Relaxed structures: Li2LuCl5

Films of Li2LuCl5 with (100) faces were cut to different thicknesses. Each has the bulk's composition, and bare surfaces. Indices refer to the conventional cell of the ordered crystal (I4/m). The in-plane lattice was held at the bulk's, and all atoms relaxed.

Li2LuCl5 (I4/m), relaxed in LDA (GPAW):
{"group": "I4/m", "cell": {"a": 8.073, "c": 5.25}, "sites": [["Cl", "2b", 0, 0, 0.5], ["Cl", "8h", 0.1086, 0.2954, 0], ["Li", "4d", 0, 0.5, 0.25], ["Lu", "2a", 0, 0, 0]]}

The (100) surface of Li2LuCl5 (I4/m), 4.0 Å film, relaxed in LDA (GPAW):
8
Lattice="8.0729 0 0 0 5.2502 0 0 0 16.3014" pbc="T T F"
Cl 7.024 0 6.635
Cl 1.792 2.625 7.156
Cl 4.036 0 8.151
Li 0 1.232 8.151
Lu 4.036 2.625 8.151
Li 0 4.018 8.151
Cl 6.281 2.625 9.146
Cl 1.049 0 9.666

The (100) surface of Li2LuCl5 (I4/m), 8.1 Å film, relaxed in LDA (GPAW):
16
Lattice="8.0729 0 0 0 5.2502 0 0 0 20.3356" pbc="T T F"
Cl 7.183 0 6.246
Cl 1.927 2.625 7.185
Li 0.027 1.3 7.685
Li 0.027 3.951 7.685
Cl 4.098 0 8.317
Lu 4.033 2.625 8.531
Cl 6.512 2.625 8.797
Cl 0.865 0 9.532
Cl 3.171 2.625 10.803
Cl 5.597 0 11.539
Lu 0.003 0 11.805
Cl 8.011 2.625 12.019
Li 4.01 1.326 12.651
Li 4.01 3.925 12.651
Cl 2.109 0 13.151
Cl 4.926 2.625 14.089

The (100) surface of Li2LuCl5 (I4/m), 12.1 Å film, relaxed in LDA (GPAW):
24
Lattice="8.0729 0 0 0 5.2502 0 0 0 24.3697" pbc="T T F"
Cl 7.211 0 6.469
Cl 1.857 2.625 7.162
Li 0.061 1.281 7.944
Li 0.061 3.969 7.944
Cl 4.055 0 8.153
Lu 4.061 2.625 8.328
Cl 6.476 2.625 8.93
Cl 0.844 0 9.794
Cl 3.093 2.625 10.582
Cl 5.675 0 11.295
Lu 0 0 12.185
Li 4.036 1.289 12.185
Cl 0 2.625 12.185
Li 4.036 3.961 12.185
Cl 2.398 0 13.075
Cl 4.979 2.625 13.787
Cl 7.229 0 14.576
Cl 1.597 2.625 15.44
Lu 4.012 2.625 16.042
Cl 4.018 0 16.217
Li 8.012 1.281 16.425
Li 8.012 3.969 16.425
Cl 6.216 2.625 17.208
Cl 0.862 0 17.9
